Relaxed structures: Rb2CuVS4

In Rb2CuVS4, one V atom in 4 was replaced by Ti, Mo or Sn. All runs used one cell of 32 atoms, in which the atoms and the lattice relaxed.

Rb2CuVS4 (Fddd), relaxed in r2SCAN:
{"group": "Fddd", "origin": 2, "cell": {"a": 5.424, "b": 13.434, "c": 23.604}, "sites": [["Cu", "8b", 0.125, 0.125, 0.625], ["Rb", "16g", 0.125, 0.125, 0.3031], ["S", "32h", 0.1067, 0.2815, 0.4276], ["V", "8a", 0.125, 0.125, 0.125]]}

Rb2CuVS4 (Fddd), relaxed in PBEsol:
{"group": "Fddd", "origin": 2, "cell": {"a": 5.361, "b": 13.241, "c": 23.224}, "sites": [["Cu", "8b", 0.125, 0.125, 0.625], ["Rb", "16g", 0.125, 0.125, 0.3033], ["S", "32h", 0.1085, 0.2803, 0.4284], ["V", "8a", 0.125, 0.125, 0.125]]}

Rb2CuVS4 (started in Fddd), relaxed in HISS:
{"group": "C2/c", "cell": {"a": 5.456, "b": 23.565, "c": 7.271, "beta": 112.03}, "sites": [["Cu", "4e", 0, 0.125, 0.25], ["Rb", "4e", 0, 0.1969, 0.75], ["Rb", "4e", 0, 0.4469, 0.25], ["S", "8f", 0.1321, 0.3228, 0.5655], ["S", "8f", 0.1834, 0.0729, 0.0656], ["V", "4e", 0, 0.375, 0.75]]}

Ti substituting for V in Rb2CuVS4 (Fddd), 1 in 4, spin-polarized, relaxed in r2SCAN:
32
Lattice="-2.7401 -6.6957 -0.0004 -8.2109 6.692 -0.0019 2.7353 0.0013 -11.8713" pbc="T T T"
V -8.218 -0.003 -11.858
Cu -5.479 0.001 -11.862
S -1.478 -1.253 -10.651
S -1.284 -5.452 -10.623
S -6.948 -1.25 -10.621
S -3.996 1.257 -10.649
Rb -4.109 -3.348 -10.189
Rb -6.844 3.345 -10.12
Rb -2.736 -0.001 -7.676
Rb -8.216 -0.002 -7.618
S -2.833 -4.562 -7.198
S -5.383 -2.134 -7.199
S 0.026 -2.039 -7.197
S -5.503 2.038 -7.199
V -4.108 -3.348 -5.948
Cu -1.414 -3.313 -5.936
Ti -6.844 3.345 -5.931
Cu -4.063 3.311 -5.939
S -2.872 -2.085 -4.701
S -2.605 2.083 -4.703
S -5.471 4.596 -4.651
S -8.218 2.094 -4.65
Rb -5.541 0.015 -4.231
Rb 0.064 -0.017 -4.215
Rb -4.106 -3.347 -1.714
Rb -6.848 3.343 -1.729
S -4.204 1.24 -1.261
S -6.749 -1.254 -1.236
S -1.258 -1.248 -1.237
S -9.691 1.255 -1.213
V -5.475 -0.001 -0.015
Cu -2.738 -0.003 -0.009

Ti substituting for V in Rb2CuVS4 (Fddd), 1 in 4, spin-polarized, relaxed in PBEsol:
32
Lattice="-2.7049 -6.59 -0.0001 -8.1092 6.5878 -0.0001 2.7032 0.0004 -11.6932" pbc="T T T"
Cu -5.408 0 -11.683
V -5.408 6.588 -11.679
S -1.446 -1.253 -10.474
S -3.954 1.252 -10.469
S -1.275 -5.349 -10.447
S -6.848 -1.248 -10.444
Rb -4.057 -3.295 -10.032
Rb -6.761 3.293 -9.968
Rb -2.702 0 -7.557
Rb -8.112 -0.001 -7.501
S -2.786 -4.507 -7.105
S -5.324 -2.082 -7.105
S 0.021 -1.988 -7.107
S -5.428 1.989 -7.109
V -4.055 -3.295 -5.856
Cu -1.39 -3.261 -5.847
Ti -6.758 3.294 -5.841
Cu -4.016 3.261 -5.848
S -2.821 -2.035 -4.612
S -8.121 2.042 -4.561
S -2.585 2.034 -4.613
S -5.395 4.545 -4.561
Rb -5.467 0.015 -4.17
Rb 0.062 -0.016 -4.157
Rb -4.052 -3.293 -1.685
Rb -6.761 3.29 -1.701
S -4.142 1.239 -1.259
S -6.676 -1.252 -1.234
S -1.253 -1.246 -1.237
S -9.559 1.254 -1.21
V -5.406 -0.002 -0.014
Cu -2.704 -0.003 -0.01

Mo substituting for V in Rb2CuVS4 (Fddd), 1 in 4, spin-polarized, relaxed in r2SCAN:
32
Lattice="-2.7195 -6.7524 0.0006 -8.1616 6.7536 0.002 2.7231 -0.0004 -11.8112" pbc="T T T"
V 2.722 -0.003 -11.808
S -1.256 -5.499 -10.567
S -6.897 -1.256 -10.566
S -1.461 -1.256 -10.574
S -3.975 1.26 -10.574
Rb -4.075 -3.376 -10.117
Rb -6.8 3.376 -10.131
Rb -8.158 0 -7.609
Rb -2.719 0.001 -7.609
S 0.032 -2.071 -7.174
S -5.471 2.073 -7.174
S -2.824 -4.634 -7.148
S -5.331 -2.119 -7.149
V -4.078 -3.376 -5.906
Cu -1.374 -3.376 -5.904
Mo -6.799 3.378 -5.9
Cu -4.063 3.377 -5.906
S -2.824 -2.119 -4.66
S -2.614 2.118 -4.662
S -8.131 2.074 -4.631
S -5.466 4.682 -4.634
Rb -5.417 -0.003 -4.201
Rb -0.021 0.003 -4.199
Rb -4.083 -3.376 -1.69
Rb -6.8 3.376 -1.677
S -6.7 -1.252 -1.241
S -1.26 -1.26 -1.237
S -9.627 1.256 -1.235
S -4.178 1.259 -1.241
Cu -8.161 0.002 0.002
V -5.44 0.003 -0.002
Cu -2.72 0 0

Mo substituting for V in Rb2CuVS4 (Fddd), 1 in 4, spin-polarized, relaxed in PBEsol:
32
Lattice="-2.688 -6.6505 0 -8.0673 6.6518 0.0022 2.6913 -0.0013 -11.6163" pbc="T T T"
V -2.687 0.002 -11.614
Cu 0.002 0 -11.613
S -1.25 -5.397 -10.377
S -6.808 -1.255 -10.377
S -1.433 -1.254 -10.374
S -3.945 1.256 -10.375
Rb -4.028 -3.326 -9.954
Rb -6.722 3.326 -9.996
Rb -8.064 -0.001 -7.499
Rb -2.688 0 -7.48
S 0.025 -2.045 -7.081
S -5.4 2.044 -7.081
S -2.784 -4.594 -7.045
S -5.278 -2.059 -7.045
V -4.031 -3.327 -5.806
Cu -1.358 -3.34 -5.808
Mo -6.721 3.325 -5.804
Cu -4.016 3.337 -5.808
S -2.772 -2.077 -4.562
S -2.603 2.073 -4.563
S -8.032 2.024 -4.539
S -5.408 4.627 -4.541
Rb -5.33 -0.008 -4.123
Rb -0.044 0.005 -4.127
Rb -4.038 -3.325 -1.651
Rb -6.72 3.328 -1.623
S -1.259 -1.257 -1.237
S -6.631 -1.249 -1.241
S -9.503 1.253 -1.243
S -4.121 1.261 -1.233
Cu -8.067 0.002 -0.002
V -0.001 -0.001 -0.002

Sn substituting for V in Rb2CuVS4 (Fddd), 1 in 4, spin-polarized, relaxed in r2SCAN:
32
Lattice="-2.778 -6.6845 -0.0009 -8.3428 6.6879 -0.0005 2.7787 -0.0017 -11.8499" pbc="T T T"
Cu -5.563 0.004 -11.844
V -5.568 6.683 -11.832
S -1.29 -5.45 -10.603
S -7.058 -1.24 -10.601
S -1.508 -1.246 -10.633
S -4.052 1.253 -10.631
Rb -4.168 -3.34 -10.186
Rb -6.958 3.344 -10.144
Rb -2.779 0 -7.661
Rb -8.342 0.001 -7.593
S -0.047 -2.004 -7.261
S -5.515 2.006 -7.263
S -2.895 -4.553 -7.201
S -5.442 -2.131 -7.203
V -4.169 -3.342 -5.944
Cu -1.526 -3.298 -5.929
Sn -6.953 3.344 -5.914
Cu -4.034 3.297 -5.933
S -2.948 -2.068 -4.69
S -2.614 2.067 -4.693
S -5.456 4.597 -4.551
S -8.448 2.09 -4.549
Rb 0.042 -0.056 -4.214
Rb -5.603 0.055 -4.229
Rb -4.169 -3.341 -1.701
Rb -6.954 3.345 -1.673
S -4.271 1.244 -1.252
S -6.844 -1.236 -1.236
S -1.276 -1.248 -1.226
S -9.852 1.249 -1.212
V -5.558 0.006 -0.015
Cu -2.78 0 -0.005

Sn substituting for V in Rb2CuVS4 (Fddd), 1 in 4, spin-polarized, relaxed in PBEsol:
32
Lattice="-2.7413 -6.5938 -0.001 -8.2339 6.5977 0.0015 2.7442 -0.003 -11.6495" pbc="T T T"
Cu -5.489 0.002 -11.646
V 2.74 -0.006 -11.635
S -1.281 -5.361 -10.407
S -6.953 -1.238 -10.404
S -1.475 -1.245 -10.432
S -4.011 1.247 -10.427
Rb -4.113 -3.296 -10.003
Rb -6.865 3.298 -9.972
Rb -2.741 0 -7.509
Rb -8.231 0 -7.446
S -0.058 -1.956 -7.171
S -5.427 1.956 -7.172
S -2.845 -4.511 -7.095
S -5.38 -2.083 -7.094
V -4.113 -3.298 -5.84
Cu -1.493 -3.26 -5.83
Sn -6.86 3.298 -5.814
Cu -3.991 3.258 -5.829
S -2.89 -2.029 -4.59
S -2.594 2.026 -4.591
S -8.343 2.03 -4.441
S -5.376 4.564 -4.441
Rb 0.031 -0.058 -4.164
Rb -5.515 0.056 -4.174
Rb -4.115 -3.293 -1.676
Rb -6.864 3.299 -1.645
S -6.765 -1.232 -1.236
S -1.274 -1.245 -1.225
S -9.712 1.245 -1.215
S -4.205 1.246 -1.244
V -5.486 0.007 -0.012
Cu -2.745 0.001 -0.004

Sn substituting for V in Rb2CuVS4 (Fddd), 1 in 4, spin-polarized, relaxed in HISS:
32
Lattice="-2.8077 -6.7421 0.0338 -8.4008 6.7327 -0.0267 2.8097 0.0592 -11.8455" pbc="T T T"
V 0.001 -6.679 -11.801
Cu -5.598 0.039 -11.819
S -1.252 -5.45 -10.581
S -1.537 -1.191 -10.631
S -4.028 1.275 -10.617
S -4.356 5.55 -10.646
Rb -4.167 -3.353 -10.204
Rb -7.067 3.498 -10.138
Rb -2.765 0.03 -7.671
Rb -8.424 0.026 -7.631
S -5.537 2.227 -7.312
S -5.469 -2.215 -7.238
S -2.95 -4.551 -7.142
S 0.041 -1.864 -7.13
V -4.158 -3.304 -5.938
Cu -1.545 -3.241 -5.945
Cu -4.071 3.327 -5.934
Sn -7.082 3.357 -5.9
S -3.001 -1.964 -4.77
S -8.488 1.954 -4.666
S -2.543 2.247 -4.645
S -5.477 4.347 -4.456
Rb -5.715 0.042 -4.173
Rb 0.058 0.018 -4.204
Rb -4.128 -3.298 -1.672
Rb -7.108 3.259 -1.656
S -6.854 -1.256 -1.201
S -1.24 -1.219 -1.233
S -9.96 1.238 -1.182
S -4.366 1.217 -1.234
V -5.602 -0.017 0.001
Cu -2.8 0.003 -0.009
